Magnetic moments of EuAg6In6 (Immm)

The starting structure is that of PrCu6In6 (Immm), with Pr replaced by Eu, and Cu replaced by Ag.

Method
VASP relaxed the atoms and the lattice in PBE+U, with PBE PAW potentials (Ag, In_d, Eu), a 520 eV cutoff, Gaussian smearing of 0.1 eV, U = 6 eV on Eu f and 5×5×5 k-points along the computed cell's own vectors. The spins are collinear and spin–orbit coupling is left out, so no moment has an orbital part. An atom's moment is the part within a sphere round it, so the atoms' moments needn't add up to the cell's. In a test, a search of spin orders like the one below ended with antiparallel spins for three in four known antiferromagnets, and with parallel ones for seven in eight ferromagnets.

Computing times, on virtual CPUs of a shared Intel Xeon server
Method | k-points | Work | Runs | Total CPU time
PBE+U (VASP) | 5×5×5 | 1 cell of 13 atoms, relaxed | 8 | 71 h
A total includes any relaxation, mostly from another method's geometry, and further runs for band edges, spin states, other properties or references, whose cells and meshes can differ.

The PBE+U formation energy is against the pure elements, each relaxed by the same method, and has no fitted corrections. In a test on known compounds, such values lay typically 0.05 eV per atom from measured enthalpies, and over 0.18 in one case of ten. It doesn't show whether the crystal is stable against other compounds.

Results
Property | Method and value
Net spin moment of the 13-atom cell | PBE+U gives 7.20 μB
Formation energy | PBE+U gives −0.179 eV/atom
Volume | PBE+U gives 22.11 Å³ per atom

In PBE+U the state given has parallel spins, and no gap or one of under 0.1 eV. Its spins started with sizes of 7 μB on Eu. The crystal was first relaxed from a start with parallel spins, and two other patterns of signs were then tried at that geometry. The first state is the one given. The nearest other had antiparallel spins that cancel, and lay within 1 meV per atom of Eu of it, above or below. So small a difference leaves the true order open. The relaxation kept the symmetry of the atoms and their starting spins. Any distortions of under 0.02 Å were then averaged out.

Structure
The crystal is orthorhombic (Immm). Its 13-atom cell in extended XYZ format, in Å:
13
Lattice="-2.9089 4.9499 4.9897 2.9089 -4.9499 4.9897 2.9089 4.9499 -4.9897" pbc="T T T"
Ag 1.454 2.475 -2.495
Ag 1.454 -2.475 2.495
Ag 1.454 2.475 2.495
Ag -1.454 2.475 2.495
Ag 2.909 2.274 0
Ag 0 2.676 4.99
In 0 6.458 0
In 0 3.442 0
In 0 0 6.496
In 0 0 3.483
In 2.909 0 1.941
In 0 4.95 3.048
Eu 0 0 0

Spin moments in μB, in the same order of atoms:
PBE+U: 0.00 0.00 0.00 0.00 0.00 0.00 0.00 0.00 0.00 0.00 0.00 0.00 6.75